Relaxed structures: Sn2Si4C3Ge3

One point defect at a time was put into Sn2Si4C3Ge3: C vacancy (next to 3 Si); Si vacancy (site 4 of 4); Sn-on-Ge antisite (next to 3 Si and 1 Sn). The perfect cell has 24 atoms. Its lattice was held, and the atoms relaxed.

Sn2Si4C3Ge3 (P1), relaxed in r2SCAN:
24
Lattice="-0.0109 -3.5422 5.9932 0.0109 -3.5422 -5.9932 9.575 1.7711 -0.0175" pbc="T T T"
Ge 2.194 -3.543 -3.888
C 5.147 -1.771 -3.489
Si 7.011 -1.771 -3.14
Si 4.344 -3.542 -2.809
Si 1.141 -1.772 -2.787
C 1.481 -5.314 -0.912
C 4.078 -3.542 -0.867
C 1.481 -1.772 -0.912
Ge 7.354 -1.771 -0.856
C 4.078 0 -0.867
Si 2.274 -3.542 -0.348
Si 2.274 0 -0.348
Sn 9.025 -3.541 -0.071
Sn 9.025 0.001 -0.071
Sn 4.987 -5.313 0.18
Sn 4.987 -1.771 0.18
Ge 2.183 -3.543 2.105
Ge 8.444 -3.542 2.401
Ge 8.444 0 2.401
C 5.136 -1.771 2.504
Si 7 -1.771 2.853
Si 4.333 -3.542 3.184
Si 1.13 -1.772 3.206
Ge 7.343 -1.771 5.137

Sn2Si4C3Ge3 (P1), relaxed in PBEsol:
24
Lattice="-0.0152 -3.4999 5.9562 0.0152 -3.4999 -5.9562 9.6285 1.75 -0.0241" pbc="T T T"
Ge 2.212 -3.501 -3.889
C 5.156 -1.75 -3.475
Si 7.018 -1.751 -3.133
Si 4.365 -3.5 -2.799
Si 1.151 -1.751 -2.774
C 1.51 -5.25 -0.913
C 4.103 -3.5 -0.872
C 1.51 -1.75 -0.913
C 4.103 0 -0.872
Ge 7.386 -1.748 -0.844
Si 2.295 -3.5 -0.366
Si 2.295 0 -0.366
Sn 9.123 -3.497 -0.053
Sn 9.123 0.003 -0.053
Sn 5.003 -5.25 0.179
Sn 5.003 -1.75 0.179
Ge 2.196 -3.501 2.067
Ge 8.49 -3.501 2.415
Ge 8.49 -0.001 2.415
C 5.141 -1.75 2.482
Si 7.003 -1.751 2.823
Si 4.35 -3.5 3.157
Si 1.136 -1.751 3.182
Ge 7.371 -1.748 5.112

A neutral C vacancy (next to 3 Si) in Sn2Si4C3Ge3 (P1), 24-atom cell, relaxed in r2SCAN:
23
Lattice="-0.0109 -3.5422 5.9932 0.0109 -3.5422 -5.9932 9.575 1.7711 -0.0175" pbc="T T T"
Ge 2.227 -3.567 -3.769
Si 5.4 -1.764 -3.243
Si 1.263 -1.713 -2.692
Si 4.347 -3.735 -2.613
Ge 7.647 -1.779 -2.472
C 1.479 -5.307 -0.803
C 1.514 -1.781 -0.813
C 4.126 -3.575 -0.725
C 4.076 0.046 -0.705
Si 2.346 -3.542 -0.243
Sn 8.937 -3.272 -0.15
Sn 8.966 -0.263 -0.158
Si 2.284 -0.001 -0.199
Sn 5.287 -1.758 0.149
Sn 5.09 -5.31 0.202
Ge 2.357 -3.541 2.181
Ge 8.607 -3.429 2.423
Ge 8.594 -0.121 2.406
C 5.163 -1.761 2.67
Si 7.016 -1.769 2.929
Si 1.212 -1.848 3.311
Si 4.371 -3.335 3.407
Ge 7.463 -1.779 5.189

A neutral C vacancy (next to 3 Si) in Sn2Si4C3Ge3 (P1), 24-atom cell, relaxed in PBEsol:
23
Lattice="-0.0152 -3.4999 5.9562 0.0152 -3.4999 -5.9562 9.6285 1.75 -0.0241" pbc="T T T"
Ge 2.241 -3.521 -3.768
Si 5.441 -1.744 -3.259
Si 1.238 -1.691 -2.676
Si 4.363 -3.685 -2.628
Ge 7.603 -1.755 -2.203
C 1.518 -5.25 -0.804
C 1.546 -1.753 -0.809
C 4.163 -3.524 -0.742
C 4.12 0.041 -0.72
Si 2.371 -3.501 -0.275
Si 2.32 0.001 -0.223
Sn 9.044 -3.257 -0.11
Sn 9.069 -0.239 -0.112
Sn 5.311 -1.736 0.126
Sn 5.149 -5.243 0.168
Ge 2.356 -3.509 2.132
Ge 8.611 -3.464 2.442
Ge 8.603 -0.042 2.432
C 5.175 -1.74 2.601
Si 7.035 -1.747 2.842
Si 1.197 -1.833 3.284
Si 4.382 -3.298 3.357
Ge 7.522 -1.759 5.109

A neutral Si vacancy (site 4 of 4) in Sn2Si4C3Ge3 (P1), 24-atom cell, relaxed in r2SCAN:
23
Lattice="-0.0109 -3.5422 5.9932 0.0109 -3.5422 -5.9932 9.575 1.7711 -0.0175" pbc="T T T"
Ge 2.19 -3.559 -3.801
C 5.091 -1.768 -3.383
Si 4.34 -3.568 -2.759
Si 1.146 -1.764 -2.673
Ge 6.94 -1.768 -2.581
C 1.486 -5.312 -0.783
C 4.134 -3.561 -0.813
C 1.495 -1.774 -0.799
C 4.1 0.021 -0.807
Si 2.341 -3.531 -0.27
Si 2.293 -0.01 -0.249
Sn 8.958 -3.255 -0.036
Sn 5.244 -1.764 -0.007
Sn 8.965 -0.292 -0.042
Sn 5.049 -5.317 0.272
Ge 2.183 -3.524 2.178
Ge 8.449 -3.567 2.535
Ge 8.435 0.025 2.531
C 5.188 -1.774 2.553
Si 7.01 -1.775 3.003
Si 4.323 -3.516 3.241
Si 1.107 -1.777 3.337
Ge 7.448 -1.776 5.289

A neutral Si vacancy (site 4 of 4) in Sn2Si4C3Ge3 (P1), 24-atom cell, relaxed in PBEsol:
23
Lattice="-0.0152 -3.4999 5.9562 0.0152 -3.4999 -5.9562 9.6285 1.75 -0.0241" pbc="T T T"
Ge 2.219 -3.518 -3.793
Ge 8.49 -3.442 -3.448
C 5.117 -1.746 -3.349
Si 4.372 -3.522 -2.74
Si 1.147 -1.743 -2.663
Ge 6.955 -1.744 -2.472
C 1.506 -5.251 -0.782
C 4.162 -3.522 -0.803
C 1.516 -1.751 -0.8
C 4.129 0.023 -0.798
Si 2.356 -3.493 -0.287
Si 2.315 -0.007 -0.264
Sn 9.024 -3.219 -0.062
Sn 9.038 -0.283 -0.062
Sn 5.253 -1.743 0.03
Sn 5.082 -5.254 0.29
Ge 2.2 -3.482 2.144
Ge 8.49 -3.555 2.51
C 5.199 -1.753 2.514
Si 7.031 -1.754 2.94
Si 4.349 -3.477 3.222
Si 1.104 -1.757 3.312
Ge 7.475 -1.757 5.228

A neutral Sn-on-Ge antisite (next to 3 Si and 1 Sn) in Sn2Si4C3Ge3 (P1), 24-atom cell, relaxed in r2SCAN:
24
Lattice="-0.0109 -3.5422 5.9932 0.0109 -3.5422 -5.9932 9.575 1.7711 -0.0175" pbc="T T T"
Ge 2.211 -3.543 -3.896
C 5.094 -1.748 -3.486
Si 6.925 -1.689 -3.107
Si 4.333 -3.531 -2.806
Si 1.155 -1.773 -2.82
C 1.525 -1.771 -0.956
C 1.524 -5.315 -0.86
C 4.095 -3.54 -0.866
C 4.089 -0.001 -0.862
Ge 7.346 -1.772 -0.849
Si 2.298 -3.533 -0.345
Si 2.295 -0.01 -0.341
Sn 9.061 0.001 -0.191
Sn 9.036 -3.54 -0.078
Sn 4.984 -5.313 0.189
Sn 4.986 -1.77 0.191
Ge 2.184 -3.543 2.092
Ge 8.439 -3.539 2.393
Sn 8.466 -0.003 2.398
C 5.065 -1.796 2.506
Si 6.901 -1.853 2.887
Si 4.298 -3.553 3.19
Si 1.249 -1.772 3.261
Ge 7.335 -1.768 5.144

A neutral Sn-on-Ge antisite (next to 3 Si and 1 Sn) in Sn2Si4C3Ge3 (P1), 24-atom cell, relaxed in PBEsol:
24
Lattice="-0.0152 -3.4999 5.9562 0.0152 -3.4999 -5.9562 9.6285 1.75 -0.0241" pbc="T T T"
Ge 2.231 -3.499 -3.902
C 5.102 -1.73 -3.473
Si 6.931 -1.65 -3.09
Si 4.355 -3.492 -2.799
Si 1.169 -1.75 -2.811
C 1.559 -1.749 -0.962
C 1.552 -5.25 -0.862
C 4.121 -3.5 -0.875
C 4.113 0 -0.868
Ge 7.376 -1.724 -0.828
Si 2.32 -3.491 -0.369
Si 2.316 -0.009 -0.362
Sn 9.121 -3.5 -0.083
Sn 9.174 0.002 -0.147
Sn 4.998 -5.25 0.189
Sn 4.999 -1.749 0.188
Ge 2.198 -3.5 2.047
Ge 8.499 -3.499 2.393
Sn 8.5 -0.004 2.441
C 5.07 -1.771 2.481
Si 6.903 -1.853 2.862
Si 4.312 -3.508 3.163
Si 1.26 -1.748 3.232
Ge 7.357 -1.776 5.123
